Relaxed structures: In3GaAl4N8

One point defect at a time was put into In3GaAl4N8: N vacancy (site 8 of 8); Al-on-In antisite (site 3 of 3). The perfect cell has 32 atoms. Its lattice was held, and the atoms relaxed.

A neutral N vacancy (site 8 of 8) in In3GaAl4N8 (Cm), 32-atom cell, spin-polarized, relaxed in r2SCAN:
31
Lattice="0 6.5212 0 -1.838 3.2606 5.374 11.0331 -1.6303 0.7799" pbc="T T T"
N 4.229 1.63 0.517
N 4.185 4.889 0.489
N 7.544 -0.003 0.571
N 7.464 3.267 0.566
In 6.282 4.903 1.14
In 6.308 1.621 1.154
Al 9.231 3.262 1.169
Al 9.243 0 1.303
N 1.213 1.63 1.558
N 1.229 4.889 1.589
Al 3.049 1.628 2.066
Al 0.377 3.26 2.137
Al 3.069 4.892 2.093
Al 0.378 6.52 2.139
N 9.566 1.638 2.268
N 9.567 4.884 2.269
N 3.361 3.26 3.113
N 3.351 6.522 3.111
N 6.594 1.645 3.237
N 6.585 4.881 3.226
Al 8.344 1.528 3.761
Al 8.337 4.996 3.754
In 5.415 6.525 3.849
In 5.416 3.261 3.856
N 0.38 3.318 3.996
N 0.377 6.459 3.996
Ga 2.154 3.291 4.734
In -0.946 4.889 4.697
Ga 2.153 6.489 4.732
In -0.536 8.15 4.833
N 8.458 6.519 4.901

A neutral N vacancy (site 8 of 8) in In3GaAl4N8 (Cm), 32-atom cell, spin-polarized, relaxed in PBEsol:
31
Lattice="0 6.527 0 -1.8371 3.2635 5.3709 11.0218 -1.6318 0.7776" pbc="T T T"
N 4.229 1.632 0.511
N 4.186 4.895 0.484
N 7.527 -0.003 0.567
N 7.45 3.27 0.564
In 6.274 4.906 1.141
In 6.3 1.624 1.154
Al 9.22 3.265 1.17
Al 9.229 -0.002 1.297
N 1.208 1.632 1.544
N 1.227 4.894 1.584
Al 3.051 1.631 2.061
Al 0.376 3.264 2.131
Al 3.071 4.897 2.089
Al 0.378 6.525 2.132
N 9.553 1.64 2.265
N 9.555 4.886 2.266
N 3.354 3.262 3.108
N 3.347 6.53 3.106
N 6.58 1.647 3.237
N 6.573 4.883 3.227
Al 8.334 1.53 3.768
Al 8.328 4.996 3.762
In 5.405 6.53 3.846
In 5.402 3.264 3.851
N 0.379 3.32 3.994
N 0.378 6.467 3.995
Ga 2.158 3.293 4.732
In -0.926 4.894 4.698
Ga 2.159 6.498 4.73
In -0.536 8.156 4.829
N 8.45 6.525 4.905

A neutral Al-on-In antisite (site 3 of 3) in In3GaAl4N8 (Cm), 32-atom cell, relaxed in r2SCAN:
32
Lattice="0 6.5212 0 -1.838 3.2606 5.374 11.0331 -1.6303 0.7799" pbc="T T T"
N 4.209 1.633 0.498
N 4.211 4.889 0.5
N 7.442 3.261 0.575
Al 9.189 -0.001 1.132
In 6.286 1.625 1.16
Al 9.21 3.262 1.169
In 6.287 4.896 1.162
N 1.25 1.642 1.601
N 1.237 4.881 1.589
Al 3.115 1.646 2.116
Al 0.326 3.256 2.117
Al 3.109 4.876 2.111
Al 0.342 6.526 2.122
N 9.499 1.622 2.254
N 9.509 4.899 2.252
N 3.376 6.52 3.112
N 3.572 3.262 3.179
N 6.425 1.762 3.263
N 6.432 4.758 3.265
Al 8.235 1.652 3.815
Al 8.244 4.869 3.817
Al 5.473 3.261 3.869
In 5.427 6.519 3.866
N 0.462 3.258 3.973
N 0.422 6.524 3.978
Ga 2.247 3.259 4.719
Ga 2.194 6.524 4.723
In -0.573 4.883 4.828
In -0.601 8.16 4.808
N 8.435 3.258 4.892
N 8.391 6.523 4.863
N 5.578 3.26 5.761

A neutral Al-on-In antisite (site 3 of 3) in In3GaAl4N8 (Cm), 32-atom cell, relaxed in PBEsol:
32
Lattice="0 6.527 0 -1.8371 3.2635 5.3709 11.0218 -1.6318 0.7776" pbc="T T T"
N 4.21 1.634 0.495
N 4.211 4.894 0.497
N 7.43 3.264 0.571
Al 9.18 -0.001 1.133
In 6.28 1.627 1.158
Al 9.204 3.265 1.168
In 6.28 4.9 1.161
N 1.248 1.643 1.598
N 1.234 4.885 1.586
Al 3.115 1.649 2.115
Al 0.324 3.259 2.113
Al 3.108 4.879 2.11
Al 0.341 6.532 2.118
N 9.498 4.904 2.249
N 9.488 1.623 2.25
N 3.372 6.526 3.111
N 3.566 3.265 3.177
N 6.415 1.761 3.259
N 6.422 4.765 3.261
Al 8.229 1.652 3.811
Al 8.239 4.874 3.812
Al 5.46 3.264 3.865
In 5.418 6.525 3.86
N 0.46 3.261 3.975
N 0.42 6.53 3.98
Ga 2.247 3.262 4.718
Ga 2.195 6.529 4.722
In -0.575 4.887 4.824
In -0.601 8.167 4.805
N 8.425 3.261 4.887
N 8.384 6.529 4.859
N 5.567 3.263 5.759
